Tetragonal Ag4Mg5Al from first principles

Ag4Mg5Al was modelled from Ag4Zn5Al (P4/mmm) by replacing Zn by Mg.

How was it computed?
Structure relaxed by r2SCAN in the program VASP. Relaxed separately: the machine-learned potential MACE-MPA-0.

Computing times, on virtual CPUs of a shared AMD EPYC server
Method | k-points | One run
r2SCAN (VASP) | 10×10×2 | 5.3 min on 2 CPUs
MS-B86bl (VASP) | 10×10×2 | 5.2 min on 2 CPUs
MACE-MPA-0 | n/a | under 1 s on 1 CPU
One run is the wall time to compute the 10-atom cell from scratch, at fixed geometry with those k-points, plus any analysis of its bands, orbitals and charges, which differs between methods.

In a related crystal, the density of states at E_F still moved on a denser k-mesh. The density of states is a broadened average over interpolated bands, and can be 20% or more from the value at the Fermi level itself.

Where are the atoms?
The crystal is tetragonal (P4/mmm). Its primitive cell in JSON:
{"lattice_angstrom": [[3.2439, 0.0, 0.0], [0.0, 3.2439, 0.0], [0.0, 0.0, 17.2692]], "species": ["Al", "Mg", "Mg", "Mg", "Mg", "Mg", "Ag", "Ag", "Ag", "Ag"], "fractional": [[0.0, 0.0, 0.5], [0.5, 0.5, 0.0], [0.5, 0.5, 0.1959], [0.5, 0.5, 0.8041], [0.5, 0.5, 0.3911], [0.5, 0.5, 0.6089], [0.0, 0.0, 0.0979], [0.0, 0.0, 0.9021], [0.0, 0.0, 0.2946], [0.0, 0.0, 0.7054]]}

What does the calculation predict?
Property | Method and value
Formation energy (eV/atom) | r2SCAN gives −0.165, MACE-MPA-0 gives −0.192
Volume per atom (Å³) | r2SCAN gives 18.17, MACE-MPA-0 gives 18.67
Bulk modulus (GPa) | MACE-MPA-0 gives 55
Density of states at E_F (states/eV per atom) | r2SCAN gives 0.29

It has no band gap in r2SCAN.

What is known of its stability?
At 0 K, MACE-MPA-0 finds it unstable, with imaginary vibration in a supercell of 40 atoms (down to 43i cm⁻¹).